InAl4NP4 (R3m)

The starting structure is that of AlP (F-43m), with 1/5 of the Al replaced by In and 1/5 of the P replaced by N in one ordered arrangement.

Method
r2SCAN: meta-GGA DFT (VASP), gave the structure
HSE06: hybrid DFT (VASP), at the r2SCAN geometry

Computing times, on virtual CPUs of a shared Intel Xeon server
Method | k-points | One run
r2SCAN (VASP) | 10×10×10 | 3.9 min on 6 CPUs
mTASK (VASP) | 10×10×10 | 24 min on 4 CPUs
HSE06 (VASP) | 5×5×5 | 21 min on 16 CPUs
One run is the wall time to compute the 10-atom cell from scratch, at fixed geometry with those k-points, plus any analysis of its bands, orbitals and charges, which differs between methods.

A machine-learned potential finds that this structure, once disturbed, distorts and gains at least 55 meV per atom. The formation energy's elemental references include orthorhombic P.

Properties
Property | Method and value
Band gap (eV) | r2SCAN gives 0.17, HSE06 gives 0.50
Formation energy (eV/atom) | r2SCAN gives −0.586
Volume per atom (Å³) | r2SCAN gives 19.30

The r2SCAN gap is so narrow that the bands may be crossed or inverted. mTASK in the program VASP disagrees on the band gap, giving 1.11 eV. The tight-binding model GFN1-xTB disagrees on the volume per atom, giving 20.82 Å³. LMBJ in the program VASP has no result, as it failed a test of convergence.

Stability
At 0 K, the machine-learned potential PET-OMat-S finds it unstable, with imaginary vibration in a supercell of 40 atoms (down to 128i cm⁻¹).

Structure
The crystal is trigonal (R3m). Its primitive cell in JSON:
{"lattice_angstrom": [[1.8918, 3.2768, 0.0], [-1.8918, 3.2768, 0.0], [0.0, -2.1845, 15.5627]], "species": ["N", "Al", "Al", "Al", "Al", "P", "P", "P", "P", "In"], "fractional": [[0.4489, 0.4489, 0.3466], [0.0062, 0.0062, 0.0185], [0.1939, 0.1939, 0.5818], [0.7927, 0.7927, 0.3781], [0.4086, 0.4086, 0.2258], [0.6551, 0.6551, 0.9654], [0.244, 0.244, 0.732], [0.8429, 0.8429, 0.5287], [0.0567, 0.0567, 0.1701], [0.601, 0.601, 0.8029]]}